Relaxed structures: BaAuGe

In BaAuGe, one Au atom in 8 was replaced by Cd or In. All runs used one cell of 24 atoms, in which the atoms and the lattice relaxed.

BaAuGe (P213), relaxed in r2SCAN+rVV10:
{"group": "P2_13", "cell": {"a": 6.898}, "sites": [["Au", "4a", 0.0969, 0.5969, 0.9031], ["Ba", "4a", 0.1101, 0.1101, 0.1101], ["Ge", "4a", 0.1769, 0.3231, 0.6769]]}

Cd substituting for Au in BaAuGe (P213), 1 in 8, relaxed in r2SCAN:
{"group": "R3", "cell": {"a": 9.864, "c": 24.137}, "sites": [["Au", "3a", 0, 0, 0.2988], ["Au", "9b", 0.0341, 0.7679, 0.5679], ["Au", "9b", 0.0365, 0.7697, 0.0665], ["Ba", "3a", 0, 0, 0.4456], ["Ba", "3a", 0, 0, 0.9497], ["Ba", "9b", 0.0922, 0.4008, 0.3507], ["Ba", "9b", 0.0957, 0.4055, 0.8506], ["Cd", "3a", 0, 0, 0.7995], ["Ge", "3a", 0, 0, 0.089], ["Ge", "3a", 0, 0, 0.5892], ["Ge", "9b", 0.1121, 0.7422, 0.4701], ["Ge", "9b", 0.1188, 0.7364, 0.9703]]}

Cd substituting for Au in BaAuGe (P213), 1 in 8, relaxed in PBEsol:
{"group": "R3", "cell": {"a": 9.758, "c": 23.88}, "sites": [["Au", "3a", 0, 0, 0.2982], ["Au", "9b", 0.0359, 0.7686, 0.568], ["Au", "9b", 0.0379, 0.7704, 0.0667], ["Ba", "3a", 0, 0, 0.4458], ["Ba", "3a", 0, 0, 0.95], ["Ba", "9b", 0.0929, 0.4006, 0.3505], ["Ba", "9b", 0.0964, 0.4045, 0.8506], ["Cd", "3a", 0, 0, 0.7991], ["Ge", "3a", 0, 0, 0.0897], ["Ge", "3a", 0, 0, 0.5894], ["Ge", "9b", 0.1133, 0.744, 0.4698], ["Ge", "9b", 0.1194, 0.7377, 0.9702]]}

Cd substituting for Au in BaAuGe (P213), 1 in 8, relaxed in r2SCAN+rVV10:
{"group": "R3", "cell": {"a": 9.803, "c": 23.99}, "sites": [["Au", "3a", 0, 0, 0.2987], ["Au", "9b", 0.0347, 0.7682, 0.5679], ["Au", "9b", 0.0369, 0.7699, 0.0665], ["Ba", "3a", 0, 0, 0.4451], ["Ba", "3a", 0, 0, 0.9493], ["Ba", "9b", 0.0916, 0.4015, 0.3508], ["Ba", "9b", 0.0952, 0.4058, 0.8509], ["Cd", "3a", 0, 0, 0.7994], ["Ge", "3a", 0, 0, 0.0891], ["Ge", "3a", 0, 0, 0.5893], ["Ge", "9b", 0.1126, 0.7425, 0.47], ["Ge", "9b", 0.1189, 0.7366, 0.9703]]}

Cd substituting for Au in BaAuGe (P213), 1 in 8, relaxed in HSE06:
{"group": "R3", "cell": {"a": 9.889, "c": 24.188}, "sites": [["Au", "3a", 0, 0, 0.2989], ["Au", "9b", 0.0338, 0.7678, 0.568], ["Au", "9b", 0.0367, 0.7699, 0.0665], ["Ba", "3a", 0, 0, 0.4465], ["Ba", "3a", 0, 0, 0.9504], ["Ba", "9b", 0.0931, 0.3998, 0.3506], ["Ba", "9b", 0.0971, 0.4043, 0.8502], ["Cd", "3a", 0, 0, 0.7996], ["Ge", "3a", 0, 0, 0.089], ["Ge", "3a", 0, 0, 0.5893], ["Ge", "9b", 0.1119, 0.7432, 0.4699], ["Ge", "9b", 0.1191, 0.7366, 0.9703]]}

In substituting for Au in BaAuGe (P213), 1 in 8, relaxed in r2SCAN:
{"group": "R3", "cell": {"a": 9.884, "c": 24.148}, "sites": [["Au", "3a", 0, 0, 0.2994], ["Au", "9b", 0.0315, 0.7668, 0.569], ["Au", "9b", 0.0343, 0.7688, 0.0667], ["Ba", "3a", 0, 0, 0.4443], ["Ba", "3a", 0, 0, 0.9495], ["Ba", "9b", 0.0921, 0.4015, 0.3501], ["Ba", "9b", 0.098, 0.4053, 0.8509], ["Ge", "3a", 0, 0, 0.0897], ["Ge", "3a", 0, 0, 0.5872], ["Ge", "9b", 0.1134, 0.7463, 0.4706], ["Ge", "9b", 0.1199, 0.7375, 0.9708], ["In", "3a", 0, 0, 0.7956]]}

In substituting for Au in BaAuGe (P213), 1 in 8, relaxed in PBEsol:
{"group": "R3", "cell": {"a": 9.781, "c": 23.877}, "sites": [["Au", "3a", 0, 0, 0.2989], ["Au", "9b", 0.0332, 0.7674, 0.5689], ["Au", "9b", 0.0353, 0.7694, 0.0669], ["Ba", "3a", 0, 0, 0.4447], ["Ba", "3a", 0, 0, 0.9498], ["Ba", "9b", 0.0928, 0.4009, 0.35], ["Ba", "9b", 0.0987, 0.4044, 0.8508], ["Ge", "3a", 0, 0, 0.0902], ["Ge", "3a", 0, 0, 0.588], ["Ge", "9b", 0.1139, 0.7484, 0.4703], ["Ge", "9b", 0.1206, 0.7389, 0.9707], ["In", "3a", 0, 0, 0.7956]]}

In substituting for Au in BaAuGe (P213), 1 in 8, relaxed in r2SCAN+rVV10:
{"group": "R3", "cell": {"a": 9.823, "c": 24.005}, "sites": [["Au", "3a", 0, 0, 0.2991], ["Au", "9b", 0.0322, 0.7671, 0.569], ["Au", "9b", 0.0347, 0.769, 0.0668], ["Ba", "3a", 0, 0, 0.4438], ["Ba", "3a", 0, 0, 0.949], ["Ba", "9b", 0.0912, 0.4021, 0.3502], ["Ba", "9b", 0.0973, 0.406, 0.8511], ["Ge", "3a", 0, 0, 0.09], ["Ge", "3a", 0, 0, 0.5872], ["Ge", "9b", 0.1137, 0.7467, 0.4705], ["Ge", "9b", 0.1197, 0.7374, 0.9709], ["In", "3a", 0, 0, 0.7953]]}

In substituting for Au in BaAuGe (P213), 1 in 8, relaxed in HSE06:
{"group": "R3", "cell": {"a": 9.906, "c": 24.192}, "sites": [["Au", "3a", 0, 0, 0.2995], ["Au", "9b", 0.0317, 0.7668, 0.5689], ["Au", "9b", 0.0341, 0.7686, 0.0667], ["Ba", "3a", 0, 0, 0.4453], ["Ba", "3a", 0, 0, 0.9505], ["Ba", "9b", 0.0929, 0.4005, 0.3499], ["Ba", "9b", 0.0997, 0.4038, 0.8504], ["Ge", "3a", 0, 0, 0.0895], ["Ge", "3a", 0, 0, 0.5874], ["Ge", "9b", 0.1145, 0.748, 0.4701], ["Ge", "9b", 0.1204, 0.7377, 0.9708], ["In", "3a", 0, 0, 0.7976]]}
